Relaxed structures: Co2NiAg

In Co2NiAg, one Co atom in 18 was replaced by Al, Ir or Au. All runs used one cell of 36 atoms, in which the atoms and the lattice relaxed.

Al substituting for Co in Co2NiAg (I4/mmm), 1 in 18, spin-polarized, relaxed in PBEsol:
{"group": "I-4m2", "cell": {"a": 10.748, "c": 7.525}, "sites": [["Ag", "2d", 0, 0.5, 0.75], ["Ag", "8h", 0.1661, 0.3339, 0.25], ["Ag", "8i", 0, 0.167, 0.751], ["Al", "2a", 0, 0, 0], ["Co", "2b", 0, 0, 0.5], ["Co", "8g", 0.1666, 0.1666, 0.5], ["Co", "8g", 0.1722, 0.1722, 0], ["Co", "8i", 0, 0.333, 0.0001], ["Co", "8i", 0, 0.3342, 0.5004], ["Ni", "2c", 0, 0.5, 0.25], ["Ni", "8h", 0.1668, 0.3332, 0.75], ["Ni", "8i", 0, 0.168, 0.2523]]}

Al substituting for Co in Co2NiAg (I4/mmm), 1 in 18, spin-polarized, relaxed in r2SCAN:
{"group": "I-4m2", "cell": {"a": 10.76, "c": 7.771}, "sites": [["Ag", "2d", 0, 0.5, 0.75], ["Ag", "8h", 0.1666, 0.3334, 0.25], ["Ag", "8i", 0, 0.1673, 0.7517], ["Al", "2a", 0, 0, 0], ["Co", "2b", 0, 0, 0.5], ["Co", "8g", 0.1642, 0.1642, 0.5], ["Co", "8g", 0.1709, 0.1709, 0], ["Co", "8i", 0, 0.333, 0.0004], ["Co", "8i", 0, 0.3332, 0.5001], ["Ni", "2c", 0, 0.5, 0.25], ["Ni", "8h", 0.1667, 0.3333, 0.75], ["Ni", "8i", 0, 0.1679, 0.2488]]}

Ir substituting for Co in Co2NiAg (I4/mmm), 1 in 18, spin-polarized, relaxed in PBEsol:
{"group": "I-4m2", "cell": {"a": 10.752, "c": 7.548}, "sites": [["Ag", "2d", 0, 0.5, 0.75], ["Ag", "8h", 0.1665, 0.3335, 0.25], ["Ag", "8i", 0, 0.1702, 0.745], ["Co", "2b", 0, 0, 0.5], ["Co", "8g", 0.1674, 0.1674, 0.5], ["Co", "8g", 0.1684, 0.1684, 0], ["Co", "8i", 0, 0.3341, 0.0001], ["Co", "8i", 0, 0.3351, 0.4987], ["Ir", "2a", 0, 0, 0], ["Ni", "2c", 0, 0.5, 0.25], ["Ni", "8h", 0.1668, 0.3332, 0.75], ["Ni", "8i", 0, 0.1658, 0.2529]]}

Ir substituting for Co in Co2NiAg (I4/mmm), 1 in 18, spin-polarized, relaxed in r2SCAN:
{"group": "I-4m2", "cell": {"a": 10.762, "c": 7.802}, "sites": [["Ag", "2d", 0, 0.5, 0.75], ["Ag", "8h", 0.1665, 0.3335, 0.25], ["Ag", "8i", 0, 0.17, 0.7457], ["Co", "2b", 0, 0, 0.5], ["Co", "8g", 0.1667, 0.1667, 0.5], ["Co", "8g", 0.1685, 0.1685, 0], ["Co", "8i", 0, 0.3341, 0.4986], ["Co", "8i", 0, 0.3344, 0.0001], ["Ir", "2a", 0, 0, 0], ["Ni", "2c", 0, 0.5, 0.25], ["Ni", "8h", 0.1669, 0.3331, 0.75], ["Ni", "8i", 0, 0.1651, 0.2503]]}

Au substituting for Co in Co2NiAg (I4/mmm), 1 in 18, spin-polarized, relaxed in PBEsol:
{"group": "I-4m2", "cell": {"a": 10.781, "c": 7.56}, "sites": [["Ag", "2d", 0, 0.5, 0.75], ["Ag", "8h", 0.1657, 0.3343, 0.25], ["Ag", "8i", 0, 0.1701, 0.745], ["Au", "2a", 0, 0, 0], ["Co", "2b", 0, 0, 0.5], ["Co", "8g", 0.1681, 0.1681, 0.5], ["Co", "8g", 0.174, 0.174, 0], ["Co", "8i", 0, 0.3327, 0.0002], ["Co", "8i", 0, 0.3356, 0.4994], ["Ni", "2c", 0, 0.5, 0.25], ["Ni", "8h", 0.1667, 0.3333, 0.75], ["Ni", "8i", 0, 0.1688, 0.2623]]}

Au substituting for Co in Co2NiAg (I4/mmm), 1 in 18, spin-polarized, relaxed in r2SCAN:
{"group": "I-4m2", "cell": {"a": 10.845, "c": 7.756}, "sites": [["Ag", "2d", 0, 0.5, 0.75], ["Ag", "8h", 0.1655, 0.3345, 0.25], ["Ag", "8i", 0, 0.1698, 0.746], ["Au", "2a", 0, 0, 0], ["Co", "2b", 0, 0, 0.5], ["Co", "8g", 0.1662, 0.1662, 0.5], ["Co", "8g", 0.1747, 0.1747, 0], ["Co", "8i", 0, 0.3336, 0.997], ["Co", "8i", 0, 0.3348, 0.4978], ["Ni", "2c", 0, 0.5, 0.25], ["Ni", "8h", 0.1677, 0.3323, 0.75], ["Ni", "8i", 0, 0.1685, 0.2632]]}
